Relaxed structures: SnS2

Films of SnS2 with (110) faces were cut to different thicknesses. Each has the bulk's composition, and bare surfaces. The in-plane lattice was held at the bulk's, and all atoms relaxed.

SnS2 (I-42d), relaxed in PBEsol (VASP):
{"group": "I-42d", "cell": {"a": 5.744, "c": 10.015}, "sites": [["S", "8d", 0.2428, 0.25, 0.625], ["Sn", "4a", 0, 0, 0]]}

The (110) surface of SnS2 (I-42d), 6.1 Å film, relaxed in PBEsol (VASP):
9
Lattice="6.4478 0.0006 0 -1.3316 6.3088 0 0 0 17.1198" pbc="T T F"
S 3.746 4.169 6.805
S 2.138 0.393 6.908
S 5.417 1.33 7.962
Sn 2.823 2.433 8.151
Sn 2.718 5.639 8.56
Sn -0.57 6.199 8.969
S 1.044 3.888 9.158
S 2.615 0.981 10.212
S 4.37 4.937 10.315

The (110) surface of SnS2 (I-42d), 8.1 Å film, relaxed in PBEsol (VASP):
12
Lattice="6.4478 0.0006 0 -1.3316 6.3088 0 0 0 19.1504" pbc="T T F"
S 4.31 4.374 5.624
S 2.324 0.781 6.523
Sn 2.98 3.071 6.814
S 5.51 0.711 8.54
S 1.525 3.808 8.588
Sn 1.923 6.183 8.555
S 2.286 0.71 10.61
S 4.748 3.808 10.562
Sn -1.301 6.183 10.595
Sn -0.243 3.071 12.337
S 5.548 0.781 12.627
S 1.086 4.374 13.527

The (110) surface of SnS2 (I-42d), 10.2 Å film, relaxed in PBEsol (VASP):
15
Lattice="6.4478 0.0006 0 -1.3316 6.3088 0 0 0 21.1809" pbc="T T F"
S 4.489 4.279 5.797
S 2.247 0.781 6.563
Sn 3.059 3.02 6.922
S 5.381 0.806 8.526
S 1.524 3.771 8.63
Sn 1.837 6.149 8.579
Sn 6.385 0.052 10.59
S 2.231 0.777 10.609
S 4.817 3.966 10.572
Sn -0.52 3.242 12.602
S 1.741 4.039 12.551
S 5.44 0.878 12.654
Sn 2.793 2.693 14.259
S 4.816 3.949 14.618
S 1.857 1.034 15.384

The (110) surface of SnS2 (I-42d), 12.2 Å film, relaxed in PBEsol (VASP):
18
Lattice="6.4478 0.0006 0 -1.3316 6.3088 0 0 0 23.2115" pbc="T T F"
S 4.496 4.301 5.812
S 2.281 0.779 6.558
Sn 3.058 3.028 6.909
S 5.414 0.812 8.534
S 1.514 3.779 8.604
Sn 1.869 6.153 8.58
Sn 6.423 0.063 10.596
S 2.273 0.763 10.62
S 4.753 3.983 10.56
Sn 5.758 3.217 12.615
S 1.607 3.917 12.592
S 5.419 0.828 12.652
S 2.179 0.625 14.608
Sn 2.534 2.998 14.631
S 4.748 3.967 14.677
Sn 2.393 6.182 16.302
S 1.615 3.933 16.654
S 5.162 1.147 17.4
